Relaxed structures: CuSbS2

A uniaxial stress strained CuSbS2 along [010]. Positive strain is tensile. The atoms and the rest of the lattice relaxed, so that the only stress is the imposed one.

CuSbS2 (Pnma), relaxed in HSE06 (VASP):
{"group": "Pnma", "cell": {"a": 6.058, "b": 3.802, "c": 14.561}, "sites": [["Cu", "4c", 0.2486, 0.75, 0.3282], ["S", "4c", 0.1252, 0.75, 0.9053], ["S", "4c", 0.1337, 0.25, 0.6758], ["Sb", "4c", 0.2311, 0.75, 0.5646]]}

CuSbS2 (Pnma), -1.2% uniaxial strain along [010], relaxed in HSE06 (VASP):
{"group": "Pnma", "cell": {"a": 6.065, "b": 3.756, "c": 14.627}, "sites": [["Cu", "4c", 0.2487, 0.75, 0.3275], ["S", "4c", 0.1241, 0.75, 0.9058], ["S", "4c", 0.1328, 0.25, 0.6763], ["Sb", "4c", 0.2302, 0.75, 0.5646]]}

CuSbS2 (Pnma), -1.2% uniaxial strain along [010], relaxed in PBEsol (VASP):
{"group": "Pnma", "cell": {"a": 6.021, "b": 3.72, "c": 14.218}, "sites": [["Cu", "4c", 0.2487, 0.25, 0.8278], ["S", "4c", 0.1231, 0.25, 0.678], ["S", "4c", 0.1245, 0.75, 0.9047], ["Sb", "4c", 0.2214, 0.75, 0.5587]]}

CuSbS2 (Pnma), -1.2% uniaxial strain along [010], relaxed in r2SCAN (VASP):
{"group": "Pnma", "cell": {"a": 6.089, "b": 3.744, "c": 14.616}, "sites": [["Cu", "4c", 0.2481, 0.25, 0.8258], ["S", "4c", 0.1224, 0.75, 0.9012], ["S", "4c", 0.1225, 0.25, 0.6785], ["Sb", "4c", 0.229, 0.75, 0.5655]]}

CuSbS2 (Pnma), -2.4% uniaxial strain along [010], relaxed in HSE06 (VASP):
{"group": "Pnma", "cell": {"a": 6.074, "b": 3.711, "c": 14.705}, "sites": [["Cu", "4c", 0.248, 0.75, 0.3269], ["S", "4c", 0.1233, 0.75, 0.9062], ["S", "4c", 0.1325, 0.25, 0.6769], ["Sb", "4c", 0.23, 0.75, 0.5647]]}

CuSbS2 (Pnma), -2.4% uniaxial strain along [010], relaxed in PBEsol (VASP):
{"group": "Pnma", "cell": {"a": 6.033, "b": 3.674, "c": 14.297}, "sites": [["Cu", "4c", 0.2495, 0.25, 0.827], ["S", "4c", 0.1228, 0.25, 0.6785], ["S", "4c", 0.1239, 0.75, 0.9052], ["Sb", "4c", 0.2213, 0.75, 0.5587]]}

CuSbS2 (Pnma), -2.4% uniaxial strain along [010], relaxed in r2SCAN (VASP):
{"group": "Pnma", "cell": {"a": 6.098, "b": 3.699, "c": 14.708}, "sites": [["Cu", "4c", 0.2482, 0.25, 0.8249], ["S", "4c", 0.1215, 0.75, 0.9015], ["S", "4c", 0.1218, 0.25, 0.6791], ["Sb", "4c", 0.2286, 0.75, 0.5658]]}

CuSbS2 (Pnma), -3.6% uniaxial strain along [010], relaxed in HSE06 (VASP):
{"group": "Pnma", "cell": {"a": 6.085, "b": 3.665, "c": 14.786}, "sites": [["Cu", "4c", 0.2475, 0.75, 0.3262], ["S", "4c", 0.1225, 0.75, 0.9065], ["S", "4c", 0.132, 0.25, 0.6774], ["Sb", "4c", 0.2297, 0.75, 0.5649]]}

CuSbS2 (Pnma), -3.6% uniaxial strain along [010], relaxed in PBEsol (VASP):
{"group": "Pnma", "cell": {"a": 6.043, "b": 3.629, "c": 14.378}, "sites": [["Cu", "4c", 0.2498, 0.75, 0.3262], ["S", "4c", 0.1226, 0.25, 0.6789], ["S", "4c", 0.1232, 0.75, 0.9056], ["Sb", "4c", 0.221, 0.75, 0.5589]]}

CuSbS2 (Pnma), -3.6% uniaxial strain along [010], relaxed in r2SCAN (VASP):
{"group": "Pnma", "cell": {"a": 6.108, "b": 3.653, "c": 14.798}, "sites": [["Cu", "4c", 0.2483, 0.25, 0.8244], ["S", "4c", 0.1207, 0.75, 0.9021], ["S", "4c", 0.1211, 0.25, 0.6797], ["Sb", "4c", 0.2282, 0.75, 0.5662]]}

CuSbS2 (Pnma), -3.6% uniaxial strain along [010], other dimensions held, relaxed in HSE06 (VASP):
{"group": "Pnma", "cell": {"a": 6.057, "b": 3.665, "c": 14.562}, "sites": [["Cu", "4c", 0.249, 0.75, 0.3263], ["S", "4c", 0.1207, 0.75, 0.9069], ["S", "4c", 0.1302, 0.25, 0.6766], ["Sb", "4c", 0.2264, 0.75, 0.5624]]}

CuSbS2 (Pnma), -3.6% uniaxial strain along [010], other dimensions held, relaxed in PBEsol (VASP):
{"group": "Pnma", "cell": {"a": 6.01, "b": 3.629, "c": 14.14}, "sites": [["Cu", "4c", 0.2493, 0.25, 0.8265], ["S", "4c", 0.1212, 0.75, 0.9056], ["S", "4c", 0.1218, 0.25, 0.6781], ["Sb", "4c", 0.2178, 0.75, 0.5563]]}

CuSbS2 (Pnma), -3.6% uniaxial strain along [010], other dimensions held, relaxed in r2SCAN (VASP):
{"group": "Pnma", "cell": {"a": 6.078, "b": 3.653, "c": 14.528}, "sites": [["Cu", "4c", 0.2478, 0.25, 0.8249], ["S", "4c", 0.1197, 0.75, 0.903], ["S", "4c", 0.1208, 0.25, 0.6786], ["Sb", "4c", 0.2252, 0.75, 0.5628]]}
